Monoclinic In5GaN4Sb2 from first principles

The starting structure is that of InN (P6_3mc), with 1/3 of the N replaced by Sb and 1/6 of the In replaced by Ga in one ordered arrangement.

Method
We optimised the atoms and lattice with plane-wave r2SCAN in our DFT code, keeping the symmetry. For comparison we relaxed it with PBEsol (our DFT code), the machine-learned potential PET-OMat-S and the hybrid HSE06 (our DFT code).

Computing times, on virtual CPUs of a shared Intel Xeon server
Method | k-points | One run
r2SCAN (our DFT code) | 8×8×4 | 3 min on 4 CPUs
r2SCAN (VASP) | 8×8×4 | not given
PBEsol (our DFT code) | 8×8×4 | 2.8 min on 2 CPUs
r2SCAN+SOC (our DFT code) | 8×8×4 | 6.3 min on 6 CPUs
MVS (VASP) | 8×8×4 | not given
HSE06 (our DFT code) | 8×8×4 | 3.6 min on 12 CPUs
PET-OMat-S | n/a | under 1 s on 1 CPU
One run is the wall time to compute the 12-atom cell from scratch, at fixed geometry with those k-points, plus any analysis of its bands, orbitals and charges, which differs between methods.

HSE06 tends to make a metal's bands too wide and its moments too large, so a GGA is often nearer to measurement. The density of states is a broadened average over interpolated bands, and can be 20% or more from the value at the Fermi level itself. A review of the runs doubts the density of states from PBEsol (our DFT code), as this method may have relaxed the cell to another structure than the given one.

Properties
Formation energy (eV/atom): r2SCAN gives 0.047, PBEsol gives 0.128, PET-OMat-S gives 0.128, HSE06 gives 0.170
Bulk modulus (GPa): PBEsol gives 89, PET-OMat-S gives 77
Density of states within 0.4 eV of E_F (states/eV per atom): r2SCAN gives 0.13, PBEsol gives 0.22, HSE06 gives 0.10

Stability
At 0 K, PBEsol finds no imaginary vibration at the zone centre. In r2SCAN it is unstable against its elements.

Structure
The crystal is monoclinic (Cm). Its primitive cell in POSCAR format:
In5GaN4Sb2
1.0
0 -3.8028 0
-7.2577 1.9014 -0.0841
2.288 0 -8.5812
N Ga In Sb
4 1 5 2
Direct
0.2253 0.4506 0.1041
0.5314 0.0628 0.132
0.1618 0.3236 0.4831
0.5823 0.1647 0.7849
0.4855 0.9709 0.9036
0.707 0.414 0.9806
0.1078 0.2156 0.2266
0.3863 0.7727 0.1869
0.7405 0.4811 0.5331
0.0703 0.1406 0.6477
0.861 0.7219 0.8389
0.9008 0.8016 0.4186